Relaxed structures: BaIrSiO6

A uniaxial stress strained BaIrSiO6 along [11-20]. Positive strain is tensile. Indices refer to the conventional cell of the ordered crystal (P312). The atoms and the rest of the lattice relaxed, so that the only stress is the imposed one.

BaIrSiO6 (P312), spin-polarized, relaxed in r2SCAN+rVV10:
{"group": "P312", "cell": {"a": 4.965, "c": 5.773}, "sites": [["Ba", "1a", 0, 0, 0], ["Ir", "1f", "2/3", "1/3", 0.5], ["O", "6l", 0.021, 0.3914, 0.6775], ["Si", "1d", "1/3", "2/3", 0.5]]}

BaIrSiO6 (P312), spin-polarized, relaxed in HSE03:
{"group": "P312", "cell": {"a": 4.965, "c": 5.8}, "sites": [["Ba", "1a", 0, 0, 0], ["Ir", "1f", "2/3", "1/3", 0.5], ["O", "6l", 0.0189, 0.3912, 0.6758], ["Si", "1d", "1/3", "2/3", 0.5]]}

BaIrSiO6 (P312), -2% uniaxial strain along [11-20], spin-polarized, relaxed in r2SCAN:
{"group": "C2", "cell": {"a": 4.877, "b": 8.704, "c": 5.832, "beta": 90.88}, "sites": [["Ba", "2a", 0, 0.9993, 0], ["Ir", "2b", 0, 0.6649, 0.5], ["O", "4c", 0.1178, 0.4893, 0.3237], ["O", "4c", 0.1693, 0.1965, 0.323], ["O", "4c", 0.1999, 0.8146, 0.325], ["Si", "2b", 0, 0.3349, 0.5]]}

BaIrSiO6 (P312), -2% uniaxial strain along [11-20], spin-polarized, relaxed in PBEsol (doubtful):
{"group": "C2", "cell": {"a": 4.886, "b": 8.748, "c": 5.738, "beta": 91.25}, "sites": [["Ba", "2a", 0, 0.9982, 0], ["Ir", "2b", 0, 0.6632, 0.5], ["O", "4c", 0.1096, 0.4896, 0.3188], ["O", "4c", 0.1752, 0.2012, 0.3172], ["O", "4c", 0.2024, 0.8112, 0.3205], ["Si", "2b", 0, 0.3344, 0.5]]}

BaIrSiO6 (P312), -2% uniaxial strain along [11-20], spin-polarized, relaxed in r2SCAN+rVV10:
{"group": "C2", "cell": {"a": 4.865, "b": 8.685, "c": 5.798, "beta": 90.91}, "sites": [["Ba", "2a", 0, 0.9994, 0], ["Ir", "2b", 0, 0.6648, 0.5], ["O", "4c", 0.1179, 0.4892, 0.3227], ["O", "4c", 0.169, 0.1965, 0.3219], ["O", "4c", 0.1997, 0.8147, 0.3239], ["Si", "2b", 0, 0.3349, 0.5]]}

BaIrSiO6 (P312), -2% uniaxial strain along [11-20], spin-polarized, relaxed in HSE03:
{"group": "C2", "cell": {"a": 4.865, "b": 8.679, "c": 5.824, "beta": 90.81}, "sites": [["Ba", "2a", 0, 0.9992, 0], ["Ir", "2b", 0, 0.6651, 0.5], ["O", "4c", 0.1174, 0.4903, 0.3244], ["O", "4c", 0.1716, 0.1963, 0.3236], ["O", "4c", 0.1994, 0.8138, 0.3254], ["Si", "2b", 0, 0.3351, 0.5]]}

BaIrSiO6 (P312), -2% uniaxial strain along [11-20], spin-polarized, relaxed in HSE06:
{"group": "C2", "cell": {"a": 4.862, "b": 8.674, "c": 5.824, "beta": 90.8}, "sites": [["Ba", "2a", 0, 0.9992, 0], ["Ir", "2b", 0, 0.6652, 0.5], ["O", "4c", 0.1173, 0.4904, 0.3244], ["O", "4c", 0.1717, 0.1963, 0.3237], ["O", "4c", 0.1993, 0.8137, 0.3255], ["Si", "2b", 0, 0.3351, 0.5]]}

BaIrSiO6 (P312), -1% uniaxial strain along [11-20], spin-polarized, relaxed in r2SCAN:
{"group": "C2", "cell": {"a": 4.927, "b": 8.661, "c": 5.82, "beta": 90.42}, "sites": [["Ba", "2a", 0, 0.9997, 0], ["Ir", "2b", 0, 0.6658, 0.5], ["O", "4c", 0.1185, 0.4894, 0.3237], ["O", "4c", 0.1722, 0.1962, 0.3233], ["O", "4c", 0.2032, 0.8146, 0.3243], ["Si", "2b", 0, 0.3341, 0.5]]}

BaIrSiO6 (P312), -1% uniaxial strain along [11-20], spin-polarized, relaxed in PBEsol (doubtful):
{"group": "C2", "cell": {"a": 4.936, "b": 8.69, "c": 5.733, "beta": 90.6}, "sites": [["Ba", "2a", 0, 0.9991, 0], ["Ir", "2b", 0, 0.665, 0.5], ["O", "4c", 0.111, 0.4898, 0.319], ["O", "4c", 0.177, 0.2, 0.3182], ["O", "4c", 0.2058, 0.8112, 0.3199], ["Si", "2b", 0, 0.3339, 0.5]]}

BaIrSiO6 (P312), -1% uniaxial strain along [11-20], spin-polarized, relaxed in r2SCAN+rVV10:
{"group": "C2", "cell": {"a": 4.915, "b": 8.643, "c": 5.785, "beta": 90.44}, "sites": [["Ba", "2a", 0, 0.9996, 0], ["Ir", "2b", 0, 0.6657, 0.5], ["O", "4c", 0.1186, 0.4894, 0.3226], ["O", "4c", 0.172, 0.1961, 0.3222], ["O", "4c", 0.2031, 0.8148, 0.3232], ["Si", "2b", 0, 0.3341, 0.5]]}

BaIrSiO6 (P312), -1% uniaxial strain along [11-20], spin-polarized, relaxed in HSE03:
{"group": "C2", "cell": {"a": 4.915, "b": 8.638, "c": 5.812, "beta": 90.37}, "sites": [["Ba", "2a", 0, 0.9997, 0], ["Ir", "2b", 0, 0.6659, 0.5], ["O", "4c", 0.1179, 0.4904, 0.3243], ["O", "4c", 0.1742, 0.1959, 0.3239], ["O", "4c", 0.2023, 0.8137, 0.3247], ["Si", "2b", 0, 0.3342, 0.5]]}

BaIrSiO6 (P312), -1% uniaxial strain along [11-20], spin-polarized, relaxed in HSE06:
{"group": "C2", "cell": {"a": 4.912, "b": 8.634, "c": 5.812, "beta": 90.39}, "sites": [["Ba", "2a", 0, 0.9996, 0], ["Ir", "2b", 0, 0.6659, 0.5], ["O", "4c", 0.1179, 0.4905, 0.3244], ["O", "4c", 0.1744, 0.1959, 0.3239], ["O", "4c", 0.2023, 0.8138, 0.3249], ["Si", "2b", 0, 0.3342, 0.5]]}

BaIrSiO6 (P312), +1% uniaxial strain along [11-20], spin-polarized, relaxed in r2SCAN:
{"group": "C2", "cell": {"a": 5.027, "b": 8.579, "c": 5.795, "beta": 90.39}, "sites": [["Ba", "2a", 0, 0.9996, 0], ["Ir", "2b", 0, 0.3324, 0.5], ["O", "4c", 0.1192, 0.5103, 0.6766], ["O", "4c", 0.1773, 0.8047, 0.6761], ["O", "4c", 0.209, 0.1853, 0.6771], ["Si", "2b", 0, 0.6674, 0.5]]}

BaIrSiO6 (P312), +1% uniaxial strain along [11-20], spin-polarized, relaxed in PBEsol (doubtful):
{"group": "C2", "cell": {"a": 5.036, "b": 8.585, "c": 5.712, "beta": 90.56}, "sites": [["Ba", "2a", 0, 0.999, 0], ["Ir", "2b", 0, 0.3316, 0.5], ["O", "4c", 0.1118, 0.5099, 0.6815], ["O", "4c", 0.1813, 0.8014, 0.6807], ["O", "4c", 0.2125, 0.1898, 0.6825], ["Si", "2b", 0, 0.6672, 0.5]]}

BaIrSiO6 (P312), +1% uniaxial strain along [11-20], spin-polarized, relaxed in r2SCAN+rVV10:
{"group": "C2", "cell": {"a": 5.015, "b": 8.559, "c": 5.759, "beta": 90.4}, "sites": [["Ba", "2a", 0, 0.9997, 0], ["Ir", "2b", 0, 0.3324, 0.5], ["O", "4c", 0.1193, 0.5104, 0.6778], ["O", "4c", 0.1773, 0.8047, 0.6773], ["O", "4c", 0.2091, 0.1852, 0.6783], ["Si", "2b", 0, 0.6674, 0.5]]}

BaIrSiO6 (P312), +1% uniaxial strain along [11-20], spin-polarized, relaxed in HSE03:
{"group": "C2", "cell": {"a": 5.014, "b": 8.561, "c": 5.787, "beta": 90.34}, "sites": [["Ba", "2a", 0, 0.9996, 0], ["Ir", "2b", 0, 0.3326, 0.5], ["O", "4c", 0.1183, 0.5093, 0.6761], ["O", "4c", 0.179, 0.8047, 0.6756], ["O", "4c", 0.2076, 0.1861, 0.6765], ["Si", "2b", 0, 0.6675, 0.5]]}

BaIrSiO6 (P312), +1% uniaxial strain along [11-20], spin-polarized, relaxed in HSE06:
{"group": "C2", "cell": {"a": 5.012, "b": 8.556, "c": 5.786, "beta": 90.34}, "sites": [["Ba", "2a", 0, 0.9996, 0], ["Ir", "2b", 0, 0.3326, 0.5], ["O", "4c", 0.1182, 0.5093, 0.676], ["O", "4c", 0.1791, 0.8047, 0.6755], ["O", "4c", 0.2075, 0.1862, 0.6764], ["Si", "2b", 0, 0.6675, 0.5]]}

BaIrSiO6 (P312), +2% uniaxial strain along [11-20], spin-polarized, relaxed in r2SCAN:
{"group": "C2", "cell": {"a": 5.077, "b": 8.541, "c": 5.78, "beta": 90.71}, "sites": [["Ba", "2a", 0, 0.9993, 0], ["Ir", "2b", 0, 0.3316, 0.5], ["O", "4c", 0.119, 0.5102, 0.677], ["O", "4c", 0.1796, 0.805, 0.6759], ["O", "4c", 0.2115, 0.1853, 0.6779], ["Si", "2b", 0, 0.6682, 0.5]]}

BaIrSiO6 (P312), +2% uniaxial strain along [11-20], spin-polarized, relaxed in PBEsol (doubtful):
{"group": "C2", "cell": {"a": 5.086, "b": 8.534, "c": 5.698, "beta": 91.13}, "sites": [["Ba", "2a", 0, 0.9977, 0], ["Ir", "2b", 0, 0.3298, 0.5], ["O", "4c", 0.1111, 0.5098, 0.6822], ["O", "4c", 0.1836, 0.8017, 0.6805], ["O", "4c", 0.2159, 0.1909, 0.6842], ["Si", "2b", 0, 0.6677, 0.5]]}

BaIrSiO6 (P312), +2% uniaxial strain along [11-20], spin-polarized, relaxed in r2SCAN+rVV10:
{"group": "C2", "cell": {"a": 5.064, "b": 8.519, "c": 5.745, "beta": 90.76}, "sites": [["Ba", "2a", 0, 0.9994, 0], ["Ir", "2b", 0, 0.3315, 0.5], ["O", "4c", 0.1193, 0.5102, 0.6781], ["O", "4c", 0.1797, 0.805, 0.6771], ["O", "4c", 0.2118, 0.1852, 0.6791], ["Si", "2b", 0, 0.6682, 0.5]]}

BaIrSiO6 (P312), +2% uniaxial strain along [11-20], spin-polarized, relaxed in HSE03:
{"group": "C2", "cell": {"a": 5.064, "b": 8.523, "c": 5.774, "beta": 90.66}, "sites": [["Ba", "2a", 0, 0.9992, 0], ["Ir", "2b", 0, 0.3318, 0.5], ["O", "4c", 0.1181, 0.5092, 0.6764], ["O", "4c", 0.1811, 0.805, 0.6754], ["O", "4c", 0.2098, 0.1861, 0.6771], ["Si", "2b", 0, 0.6683, 0.5]]}

BaIrSiO6 (P312), +2% uniaxial strain along [11-20], spin-polarized, relaxed in HSE06:
{"group": "C2", "cell": {"a": 5.061, "b": 8.519, "c": 5.773, "beta": 90.65}, "sites": [["Ba", "2a", 0, 0.9992, 0], ["Ir", "2b", 0, 0.3318, 0.5], ["O", "4c", 0.1181, 0.5091, 0.6764], ["O", "4c", 0.1813, 0.805, 0.6753], ["O", "4c", 0.2098, 0.1861, 0.677], ["Si", "2b", 0, 0.6683, 0.5]]}

BaIrSiO6 (P312), +2% uniaxial strain along [11-20], other dimensions held, spin-polarized, relaxed in r2SCAN:
{"group": "C2", "cell": {"a": 5.076, "b": 8.62, "c": 5.807, "beta": 90.0}, "sites": [["Ba", "2a", 0, 0.9996, 0], ["Ir", "2b", 0, 0.3322, 0.5], ["O", "4c", 0.1167, 0.5101, 0.6761], ["O", "4c", 0.1771, 0.8042, 0.6753], ["O", "4c", 0.2085, 0.1859, 0.6765], ["Si", "2b", 0, 0.6677, 0.5]]}

BaIrSiO6 (P312), +2% uniaxial strain along [11-20], other dimensions held, spin-polarized, relaxed in PBEsol (doubtful):
{"group": "C2", "cell": {"a": 5.086, "b": 8.636, "c": 5.724, "beta": 90.0}, "sites": [["Ba", "2a", 0, 0.9989, 0], ["Ir", "2b", 0, 0.3314, 0.5], ["O", "4c", 0.1083, 0.5097, 0.6811], ["O", "4c", 0.1806, 0.8007, 0.68], ["O", "4c", 0.2114, 0.1908, 0.6819], ["Si", "2b", 0, 0.6672, 0.5]]}

BaIrSiO6 (P312), +2% uniaxial strain along [11-20], other dimensions held, spin-polarized, relaxed in r2SCAN+rVV10:
{"group": "C2", "cell": {"a": 5.064, "b": 8.6, "c": 5.772, "beta": 90.0}, "sites": [["Ba", "2a", 0, 0.9997, 0], ["Ir", "2b", 0, 0.3322, 0.5], ["O", "4c", 0.1168, 0.5101, 0.6773], ["O", "4c", 0.177, 0.8043, 0.6764], ["O", "4c", 0.2086, 0.1858, 0.6776], ["Si", "2b", 0, 0.6677, 0.5]]}

BaIrSiO6 (P312), +2% uniaxial strain along [11-20], other dimensions held, spin-polarized, relaxed in HSE03:
{"group": "C2", "cell": {"a": 5.064, "b": 8.599, "c": 5.799, "beta": 90.0}, "sites": [["Ba", "2a", 0, 0.9995, 0], ["Ir", "2b", 0, 0.3323, 0.5], ["O", "4c", 0.116, 0.509, 0.6754], ["O", "4c", 0.1788, 0.8044, 0.6747], ["O", "4c", 0.207, 0.1867, 0.6758], ["Si", "2b", 0, 0.6678, 0.5]]}

BaIrSiO6 (P312), +2% uniaxial strain along [11-20], other dimensions held, spin-polarized, relaxed in HSE06:
{"group": "C2", "cell": {"a": 5.061, "b": 8.595, "c": 5.799, "beta": 90.0}, "sites": [["Ba", "2a", 0, 0.9995, 0], ["Ir", "2b", 0, 0.3323, 0.5], ["O", "4c", 0.116, 0.509, 0.6754], ["O", "4c", 0.1789, 0.8045, 0.6746], ["O", "4c", 0.2069, 0.1868, 0.6758], ["Si", "2b", 0, 0.6678, 0.5]]}
